Relaxed structures: UReB4

In UReB4, one U atom in 4 was replaced by Nb or Hf. All runs used one cell of 24 atoms, in which the atoms and the lattice relaxed.

UReB4 (Cmmm), relaxed in HSE06:
{"group": "Cmmm", "cell": {"a": 7.252, "b": 9.283, "c": 3.562}, "sites": [["B", "4h", 0.119, 0.5, 0.5], ["B", "4j", 0, 0.0934, 0.5], ["B", "8q", 0.2253, 0.1594, 0.5], ["Re", "4g", 0.1879, 0, 0], ["U", "4i", 0, 0.3004, 0]]}

Nb substituting for U in UReB4 (Cmmm), 1 in 4, relaxed in r2SCAN:
{"group": "Imm2", "cell": {"a": 7.076, "b": 7.264, "c": 9.3}, "sites": [["B", "4c", 0.245, 0.5, 0.5946], ["B", "4c", 0.2497, 0.5, 0.4071], ["B", "8e", 0.2443, 0.2776, 0.6609], ["B", "8e", 0.2445, 0.381, 0.9981], ["B", "8e", 0.2457, 0.2254, 0.8407], ["Nb", "2b", 0, 0.5, 0.8028], ["Re", "4d", 0, 0.1844, 0.0016], ["Re", "4d", 0, 0.3118, 0.4965], ["U", "2a", 0, 0, 0.3009], ["U", "2a", 0, 0, 0.698], ["U", "2b", 0, 0.5, 0.2002]]}

Nb substituting for U in UReB4 (Cmmm), 1 in 4, relaxed in PBEsol:
{"group": "Imm2", "cell": {"a": 7.012, "b": 7.244, "c": 9.272}, "sites": [["B", "4c", 0.2447, 0.5, 0.5949], ["B", "4c", 0.2499, 0.5, 0.407], ["B", "8e", 0.2444, 0.3811, 0.9983], ["B", "8e", 0.2447, 0.2767, 0.6606], ["B", "8e", 0.2454, 0.2256, 0.8406], ["Nb", "2b", 0, 0.5, 0.8007], ["Re", "4d", 0, 0.1833, 0.0019], ["Re", "4d", 0, 0.3124, 0.497], ["U", "2a", 0, 0, 0.3014], ["U", "2a", 0, 0, 0.6977], ["U", "2b", 0, 0.5, 0.2005]]}

Nb substituting for U in UReB4 (Cmmm), 1 in 4, relaxed in HSE06:
{"group": "Imm2", "cell": {"a": 7.023, "b": 7.23, "c": 9.266}, "sites": [["B", "4c", 0.2451, 0.5, 0.5945], ["B", "4c", 0.2496, 0, 0.9063], ["B", "8e", 0.2443, 0.277, 0.6611], ["B", "8e", 0.245, 0.3811, 0.9983], ["B", "8e", 0.2462, 0.226, 0.8409], ["Nb", "2b", 0, 0.5, 0.8042], ["Re", "4d", 0, 0.1855, 0.0022], ["Re", "4d", 0, 0.311, 0.4953], ["U", "2a", 0, 0, 0.3002], ["U", "2a", 0, 0, 0.6974], ["U", "2b", 0, 0.5, 0.2002]]}

Hf substituting for U in UReB4 (Cmmm), 1 in 4, relaxed in r2SCAN:
{"group": "Imm2", "cell": {"a": 7.126, "b": 7.273, "c": 9.29}, "sites": [["B", "4c", 0.2462, 0.5, 0.5943], ["B", "4c", 0.2498, 0.5, 0.4074], ["B", "8e", 0.2459, 0.2776, 0.6605], ["B", "8e", 0.2465, 0.3808, 0.9979], ["B", "8e", 0.2472, 0.2247, 0.841], ["Hf", "2b", 0, 0.5, 0.8014], ["Re", "4d", 0, 0.1854, 0.0021], ["Re", "4d", 0, 0.312, 0.4972], ["U", "2a", 0, 0, 0.2999], ["U", "2a", 0, 0, 0.699], ["U", "2b", 0, 0.5, 0.1995]]}

Hf substituting for U in UReB4 (Cmmm), 1 in 4, relaxed in PBEsol:
{"group": "Imm2", "cell": {"a": 7.063, "b": 7.251, "c": 9.262}, "sites": [["B", "4c", 0.2463, 0.5, 0.5944], ["B", "4c", 0.2498, 0.5, 0.4073], ["B", "8e", 0.2463, 0.3808, 0.9984], ["B", "8e", 0.2464, 0.2767, 0.6602], ["B", "8e", 0.2471, 0.2248, 0.8409], ["Hf", "2b", 0, 0.5, 0.8004], ["Re", "4d", 0, 0.1845, 0.002], ["Re", "4d", 0, 0.3124, 0.4976], ["U", "2a", 0, 0, 0.3007], ["U", "2a", 0, 0, 0.6986], ["U", "2b", 0, 0.5, 0.1999]]}

Hf substituting for U in UReB4 (Cmmm), 1 in 4, relaxed in HSE06:
{"group": "Imm2", "cell": {"a": 7.078, "b": 7.246, "c": 9.258}, "sites": [["B", "4c", 0.2463, 0.5, 0.5942], ["B", "4c", 0.249, 0, 0.9066], ["B", "8e", 0.2464, 0.2771, 0.6607], ["B", "8e", 0.2474, 0.3809, 0.9979], ["B", "8e", 0.2481, 0.2252, 0.8415], ["Hf", "2b", 0, 0.5, 0.8022], ["Re", "4d", 0, 0.1867, 0.0032], ["Re", "4d", 0, 0.3118, 0.4961], ["U", "2a", 0, 0, 0.299], ["U", "2a", 0, 0, 0.6986], ["U", "2b", 0, 0.5, 0.1994]]}
